Computed properties of GaAlTeO6 (P-421m)

The starting structure is that of Ga2TeO6 (P4_2/mnm), with half of the Ga replaced by Al in one ordered arrangement.

Method
Our DFT code relaxed the cell in PBE, with our DFT code's soft PAW datasets, plane waves to 420 eV, Gaussian smearing of 0.02 eV. That geometry also served for the hybrid HSE06@PBE (GPAW). A copy was also relaxed with the machine-learned potential SevenNet-l3i5.

Computing times, on virtual CPUs of a shared Intel Xeon (Granite Rapids) server
Method | k-points | One run
PBE (our DFT code) | 5×5×2 | 53 s on 1 CPU
r2SCAN (our DFT code) | 5×5×2 | 22 s on 1 CPU
HSE06@PBE (GPAW) | 3×3×1 | not given
SevenNet-l3i5 | n/a | 1.7 s on 1 CPU
One run is the wall time to compute the 18-atom cell from scratch, at fixed geometry with those k-points, plus any analysis of its bands, orbitals and charges, which differs between methods.

Spin-orbit coupling is left out of the properties listed below, though the crystal holds Te.

Structure
The crystal is tetragonal (P-421m). Its primitive cell in extended XYZ format, in Å:
18
Lattice="4.5673 0 0 0 4.5673 0 0 0 8.9741" pbc="T T T"
O 1.392 3.676 5.201
O 3.175 0.891 5.201
O 1.402 3.686 8.181
O 3.686 3.165 0.793
O 0.881 1.402 0.793
O 0.891 1.392 3.773
O 3.676 3.175 6.66
O 1.393 3.676 2.314
O 3.175 0.891 2.314
O 0.891 1.393 6.66
O 3.165 0.881 8.181
O 3.676 3.175 3.773
Al 0 2.284 5.233
Al 2.284 0 3.741
Ga 2.284 0 0.776
Ga 0 2.284 8.198
Te 0 2.284 2.291
Te 2.284 0 6.683

Properties
Property | Method and value
Band gap (eV) | PBE gives 1.29, HSE06@PBE gives 3.00
Formation energy (eV/atom) | PBE gives −1.761, SevenNet-l3i5 gives −1.800
Volume per atom (Å³) | PBE gives 10.40, SevenNet-l3i5 gives 10.36
Bulk modulus (GPa) | PBE gives 188, SevenNet-l3i5 gives 183
Harmonic-mean electron mass (m_e) | PBE gives 0.279
Harmonic-mean hole mass (m_e) | PBE gives 1.43

In PBE the gap is direct; the valence edge is mainly O p; the conduction edge is mainly Te s, O p and O s.

Stability
At 0 K, PBE finds no imaginary vibration at the zone centre.